Relaxed structures: InAsO3

In InAsO3, every In atom was replaced by Sc, Ga or Y. Each began in the structure of InAsO3, and the atoms and the lattice relaxed within its symmetry.

InAsO3 (R3m), relaxed in r2SCAN (our DFT code):
{"group": "R3m", "cell": {"a": 5.812, "c": 7.987}, "sites": [["As", "3a", 0, 0, 0.3543], ["In", "3a", 0, 0, 0.9989], ["O", "9b", 0.1884, 0.3769, 0.8888]]}

InAsO3 (R3m), relaxed in PBEsol (our DFT code):
{"group": "R3m", "cell": {"a": 5.805, "c": 8.006}, "sites": [["As", "3a", 0, 0, 0.3554], ["In", "3a", 0, 0, 0.9996], ["O", "9b", 0.1881, 0.3763, 0.8882]]}

InAsO3 (R3m), relaxed in LDA (GPAW):
{"group": "R3m", "cell": {"a": 5.755, "c": 7.82}, "sites": [["As", "3a", 0, 0, 0.3598], ["In", "3a", 0, 0, 0.9981], ["O", "9b", 0.1879, 0.3758, 0.8872]]}

InAsO3 (R3m), relaxed in SCAN (VASP):
{"group": "R3m", "cell": {"a": 5.812, "c": 7.945}, "sites": [["As", "3a", 0, 0, 0.3563], ["In", "3a", 0, 0, 0.9983], ["O", "9b", 0.1885, 0.3769, 0.8883]]}

InAsO3 (R3m), relaxed in TM (VASP):
{"group": "R3m", "cell": {"a": 5.842, "c": 7.928}, "sites": [["As", "3a", 0, 0, 0.3582], ["In", "3a", 0, 0, 0.9987], ["O", "9b", 0.1886, 0.3772, 0.8875]]}

ScAsO3 (R3m), relaxed in r2SCAN (our DFT code):
{"group": "R3m", "cell": {"a": 5.748, "c": 7.619}, "sites": [["As", "3a", 0, 0, 0.359], ["O", "9b", 0.1857, 0.3713, 0.888], ["Sc", "3a", 0, 0, 0.9965]]}

ScAsO3 (R3m), relaxed in SCAN (VASP):
{"group": "R3m", "cell": {"a": 5.753, "c": 7.586}, "sites": [["As", "3a", 0, 0, 0.3609], ["O", "9b", 0.1858, 0.3717, 0.8874], ["Sc", "3a", 0, 0, 0.9964]]}

ScAsO3 (R3m), relaxed in TM (VASP):
{"group": "R3m", "cell": {"a": 5.78, "c": 7.542}, "sites": [["As", "3a", 0, 0, 0.3635], ["O", "9b", 0.186, 0.3719, 0.8866], ["Sc", "3a", 0, 0, 0.996]]}

GaAsO3 (R3m), unstable to distortion according to a learned potential, relaxed in r2SCAN (our DFT code):
{"group": "R3m", "cell": {"a": 5.452, "c": 7.258}, "sites": [["As", "3a", 0, 0, 0.3705], ["Ga", "3a", 0, 0, 0.9944], ["O", "9b", 0.1811, 0.3622, 0.8848]]}

GaAsO3 (R3m), unstable to distortion according to a learned potential, relaxed in LDA (GPAW):
{"group": "R3m", "cell": {"a": 5.436, "c": 7.159}, "sites": [["As", "3a", 0, 0, 0.376], ["Ga", "3a", 0, 0, 0.9985], ["O", "9b", 0.1822, 0.3644, 0.8816]]}

GaAsO3 (R3m), unstable to distortion according to a learned potential, relaxed in SCAN (VASP):
{"group": "R3m", "cell": {"a": 5.448, "c": 7.232}, "sites": [["As", "3a", 0, 0, 0.3722], ["Ga", "3a", 0, 0, 0.9965], ["O", "9b", 0.1811, 0.3622, 0.8836]]}

YAsO3 (R3m), relaxed in r2SCAN (our DFT code):
{"group": "R3m", "cell": {"a": 6.092, "c": 8.113}, "sites": [["As", "3a", 0, 0, 0.3493], ["O", "9b", 0.1922, 0.3844, 0.8921], ["Y", "3a", 0, 0, 0.9938]]}

YAsO3 (R3m), relaxed in PBEsol (our DFT code):
{"group": "R3m", "cell": {"a": 6.067, "c": 8.072}, "sites": [["As", "3a", 0, 0, 0.3509], ["O", "9b", 0.1914, 0.3827, 0.8912], ["Y", "3a", 0, 0, 0.9949]]}

YAsO3 (R3m), relaxed in LDA (GPAW):
{"group": "R3m", "cell": {"a": 6.026, "c": 7.85}, "sites": [["As", "3a", 0, 0, 0.3556], ["O", "9b", 0.1914, 0.3827, 0.8905], ["Y", "3a", 0, 0, 0.9922]]}

YAsO3 (R3m), relaxed in SCAN (VASP):
{"group": "R3m", "cell": {"a": 6.09, "c": 8.067}, "sites": [["As", "3a", 0, 0, 0.3511], ["O", "9b", 0.1921, 0.3842, 0.8917], ["Y", "3a", 0, 0, 0.9933]]}

YAsO3 (R3m), relaxed in TM (VASP):
{"group": "R3m", "cell": {"a": 6.118, "c": 7.948}, "sites": [["As", "3a", 0, 0, 0.3547], ["O", "9b", 0.1923, 0.3845, 0.8911], ["Y", "3a", 0, 0, 0.9913]]}

YAsO3 (R3m), held on the lattice of InAsO3, relaxed in r2SCAN (our DFT code):
{"group": "R3m", "cell": {"a": 5.812, "c": 7.987}, "sites": [["As", "3a", 0, 0, 0.3539], ["O", "9b", 0.1905, 0.381, 0.8896], ["Y", "3a", 0, 0, 0.9966]]}

YAsO3 (R3m), held on the lattice of InAsO3, relaxed in PBEsol (our DFT code):
{"group": "R3m", "cell": {"a": 5.805, "c": 8.006}, "sites": [["As", "3a", 0, 0, 0.3545], ["O", "9b", 0.1897, 0.3793, 0.8889], ["Y", "3a", 0, 0, 0.9983]]}

YAsO3 (R3m), held on the lattice of InAsO3, relaxed in LDA (GPAW):
{"group": "R3m", "cell": {"a": 5.755, "c": 7.821}, "sites": [["As", "3a", 0, 0, 0.3591], ["O", "9b", 0.1896, 0.3792, 0.8881], ["Y", "3a", 0, 0, 0.9961]]}

YAsO3 (R3m), held on the lattice of InAsO3, relaxed in SCAN (VASP):
{"group": "R3m", "cell": {"a": 5.812, "c": 7.945}, "sites": [["As", "3a", 0, 0, 0.356], ["O", "9b", 0.1905, 0.3811, 0.8892], ["Y", "3a", 0, 0, 0.9958]]}

YAsO3 (R3m), held on the lattice of InAsO3, relaxed in TM (VASP):
{"group": "R3m", "cell": {"a": 5.841, "c": 7.931}, "sites": [["As", "3a", 0, 0, 0.3576], ["O", "9b", 0.1903, 0.3806, 0.8887], ["Y", "3a", 0, 0, 0.9956]]}
